Crystal record: Pb4SnTe5 (I4/mmm)

This crystal was derived from Pb4SnSe5 (I4/mmm; itself made from Pb4SnS5 by substitution) by replacing Se by Te.

We optimised the atoms and lattice with plane-wave PBEsol in Quantum ESPRESSO, keeping the symmetry. We then ran the hybrid HSE06 (VASP) on the result. For comparison we relaxed it with the machine-learned potential PET-MAD-S 1.6.

Computing times, on virtual CPUs of a shared server
Method | k-points | One run
PBEsol (Quantum ESPRESSO) | 5×5×5 | 4.3 min on 8 CPUs
LAK (VASP) | 5×5×5 | not given
HSE06 (VASP) | 3×3×3 | not given
PET-MAD-S 1.6 | n/a | under 1 s on 1 CPU
One run is the wall time to compute the 10-atom cell from scratch, at fixed geometry with those k-points, plus any analysis of its bands, orbitals and charges, which differs between methods.

Spin-orbit coupling is left out of the properties listed below, though the crystal holds Pb and Te.

The crystal is tetragonal (I4/mmm). Its primitive cell in extended XYZ format, in Å:
10
Lattice="0 -4.5308 0 -4.5308 0 0 2.2654 -2.2654 -16.0132" pbc="T T T"
Te -2.265 -2.265 0
Te 0 -4.531 -9.595
Te -2.265 -2.265 -12.866
Te 0 -4.531 -3.147
Te -2.265 -2.265 -6.419
Sn 0 0 0
Pb -2.265 -2.265 -3.2
Pb 0 -4.531 -6.381
Pb -2.265 -2.265 -9.633
Pb 0 -4.531 -12.814

The polar vibrations of monochalcogenides of Ge, Sn or Pb are sensitive to the pseudopotential, the basis and, with a narrow gap or none, the k-mesh. Under one functional, two programs can differ on them by tens of cm⁻¹, and even on whether the cell is stable, so a difference between methods needn't come from the functional. At 0 K, local-orbital PBEsol in the program CP2K finds no imaginary vibration at the zone centre, though PET-MAD-S 1.6 finds it unstable, with imaginary vibration at the zone centre (down to 45i cm⁻¹).

Method | Band gap (eV) | Formation energy (eV/atom) | Volume per atom (Å³) | Bulk modulus (GPa)
PBEsol | 0.37 | −0.355 | 32.87 | n/a
HSE06 | 0.73 | n/a | n/a | n/a
PET-MAD-S 1.6 | n/a | −0.475 | 34.62 | 39

In PBEsol the gap is direct; the conduction edge is mainly Pb p and Te s. The tight-binding model GFN1-xTB disagrees on the bulk modulus, giving 97 GPa.